Relaxed structures: Fe3Co3O8

One point defect at a time was put into Fe3Co3O8: Co vacancy (6-fold site); Fe-on-Co antisite (6-fold site). The perfect cell has 28 atoms. Its lattice was held, and the atoms relaxed.

Fe3Co3O8 (R-3m), spin-polarized, relaxed in PBEsol (VASP):
{"group": "R-3m", "cell": {"a": 5.617, "c": 14.104}, "sites": [["Co", "3b", 0, 0, 0.5], ["Co", "6c", 0, 0, 0.1246], ["Fe", "9e", 0, 0.5, 0], ["O", "6c", 0, 0, 0.2598], ["O", "18h", 0.0322, 0.5161, 0.2531]]}

A neutral Co vacancy (6-fold site) in Fe3Co3O8 (R-3m), 28-atom cell, spin-polarized, relaxed in PBEsol (VASP):
{"group": "R-3m", "cell": {"a": 5.617, "c": 28.208}, "sites": [["Co", "3a", 0, 0, 0], ["Co", "6c", 0, 0, 0.1878], ["Co", "6c", 0, 0, 0.3112], ["Fe", "18h", 0.0065, 0.5033, 0.2493], ["O", "6c", 0, 0, 0.1195], ["O", "6c", 0, 0, 0.3785], ["O", "18h", 0.0087, 0.5044, 0.1177], ["O", "18h", 0.0337, 0.5168, 0.6236]]}

A neutral Fe-on-Co antisite (6-fold site) in Fe3Co3O8 (R-3m), 28-atom cell, spin-polarized, relaxed in PBEsol (VASP):
{"group": "R-3m", "cell": {"a": 5.617, "c": 28.208}, "sites": [["Co", "3a", 0, 0, 0], ["Co", "6c", 0, 0, 0.1867], ["Co", "6c", 0, 0, 0.3126], ["Fe", "3b", 0, 0, 0.5], ["Fe", "18h", 0.0006, 0.5003, 0.2499], ["O", "6c", 0, 0, 0.1197], ["O", "6c", 0, 0, 0.3801], ["O", "18h", 0.0293, 0.5146, 0.1235], ["O", "18h", 0.0321, 0.516, 0.6233]]}
